La4Pt4Bi3Sb (Imm2)

La4Pt4Bi3Sb was modelled from LaPtAs (P63/mmc) by replacing 25% of the As by Sb in an ordered pattern, then replacing As by Bi.

Method
r2SCAN: meta-GGA DFT (our DFT code), gave the structure
PBEsol: plane-wave DFT (our DFT code), relaxed for itself
MACE-MPA-0: machine-learned potential, relaxed for itself

Computing times, on virtual CPUs of a shared AMD EPYC server
Method | k-points | One run
r2SCAN (our DFT code) | 7×7×7 | 3 min on 2 CPUs
PBEsol (our DFT code) | 7×7×7 | 3.8 min on 1 CPU
r2SCAN+SOC (our DFT code) | 7×7×7 | 6.9 min on 6 CPUs
r2SCAN-L (VASP) | 7×7×7 | not given
HSEsol+SOC (our DFT code) | 4×4×4 | 5.4 min on 16 CPUs
HSE06 (our DFT code) | 7×7×7 | 2.1 min on 16 CPUs
MACE-MPA-0 | n/a | under 1 s on 1 CPU
One run is the wall time to compute the 12-atom cell from scratch, at fixed geometry with those k-points, plus any analysis of its bands, orbitals and charges, which differs between methods.

A machine-learned potential finds that this structure, once disturbed, distorts and gains at least 27 meV per atom.

Structure
The crystal is orthorhombic (Imm2). Its primitive cell in POSCAR format:
La4Pt4Bi3Sb
1.0
-2.3342 4.043 0
-7.0633 -4.078 0
4.6988 0.0175 8.3449
Sb Bi La Pt
1 3 4 4
Direct
0.875 0.2028 0.75
0.375 0.7102 0.75
0.1222 0.7906 0.2445
0.6278 0.2961 0.2555
0.0014 0.006 0.0028
0.4974 0.4933 0.9948
0.2526 0.2485 0.5052
0.7486 0.7531 0.4972
0.6249 0.9615 0.2497
0.1251 0.4618 0.2503
0.375 0.0503 0.75
0.875 0.5258 0.75

Properties
Property | Method and value
Formation energy (eV/atom) | r2SCAN gives −1.131, PBEsol gives −0.974, MACE-MPA-0 gives −0.995
Volume per atom (Å³) | r2SCAN gives 26.48, PBEsol gives 25.47, MACE-MPA-0 gives 26.88
Highest TO phonon at Γ (cm⁻¹) | r2SCAN gives 190, PBEsol gives 194, MACE-MPA-0 gives 178

It has no band gap in r2SCAN. It has none in HSE06 either.

Stability
At 0 K, r2SCAN finds it unstable, with imaginary vibration at the zone centre (down to 52i cm⁻¹).